Relaxed structures: WMoGeSi3

Films of WMoGeSi3 with (010) faces were cut to different thicknesses. Each has the bulk's composition, and bare surfaces. Indices refer to the conventional cell of the ordered crystal (Amm2). The in-plane lattice was held at the bulk's, and all atoms relaxed.

WMoGeSi3 (Amm2), relaxed in r2SCAN (VASP):
{"group": "Amm2", "cell": {"a": 4.577, "b": 4.581, "c": 7.907}, "sites": [["Ge", "2b", 0.5, 0, 0.1657], ["Mo", "2a", 0, 0, 0.9963], ["Si", "2a", 0, 0, 0.3383], ["Si", "2a", 0, 0, 0.664], ["Si", "2b", 0.5, 0, 0.8353], ["W", "2b", 0.5, 0, 0.5005]]}

The (010) surface of WMoGeSi3 (Amm2), 4.6 Å film, relaxed in r2SCAN (VASP):
12
Lattice="7.9084 0 0 0 4.5774 0 0 0 15.2817" pbc="T T F"
Ge 5.275 2.289 6.163
Si 2.581 2.289 6.391
Mo 3.908 0 6.477
Si 1.27 0 6.646
Si 6.708 0 6.558
W 0.029 2.289 6.809
W 3.983 2.289 8.473
Si 5.224 0 8.635
Si 2.754 0 8.724
Mo 7.862 0 8.805
Si 6.535 2.289 8.891
Ge 1.321 2.289 9.118

The (010) surface of WMoGeSi3 (Amm2), 6.8 Å film, relaxed in r2SCAN (VASP):
18
Lattice="7.9084 0 0 0 4.5774 0 0 0 17.5635" pbc="T T F"
Ge 5.204 2.289 6.286
Si 1.288 0 6.517
Si 6.67 0 6.51
Si 2.642 2.289 6.505
Mo 3.916 0 6.628
W 0.01 2.289 6.62
Si 2.685 0 8.782
Si 5.253 0 8.782
Mo 7.902 0 8.782
Ge 1.33 2.289 8.782
W 3.994 2.289 8.782
Si 6.597 2.289 8.782
Mo 3.916 0 10.935
W 0.01 2.289 10.943
Si 1.288 0 11.046
Si 6.67 0 11.053
Si 2.642 2.289 11.059
Ge 5.204 2.289 11.277

The (010) surface of WMoGeSi3 (Amm2), 9.1 Å film, relaxed in r2SCAN (VASP):
24
Lattice="7.9084 0 0 0 4.5774 0 0 0 19.8452" pbc="T T F"
Ge 5.192 2.289 6.274
Si 1.281 0 6.549
Si 6.715 0 6.489
Si 2.624 2.289 6.49
Mo 3.896 0 6.596
W 0.023 2.289 6.612
Si 5.263 0 8.725
Si 6.6 2.289 8.728
Si 2.669 0 8.775
Mo 7.891 0 8.833
Ge 1.322 2.289 8.805
W 3.976 2.289 8.753
Mo 3.937 0 11.012
Ge 5.276 2.289 11.04
Si 1.309 0 11.121
Si 6.623 0 11.07
W 0.021 2.289 11.093
Si 2.646 2.289 11.117
Mo 7.85 0 13.25
W 3.977 2.289 13.233
Si 5.235 0 13.296
Si 2.76 0 13.356
Si 6.578 2.289 13.356
Ge 1.238 2.289 13.571
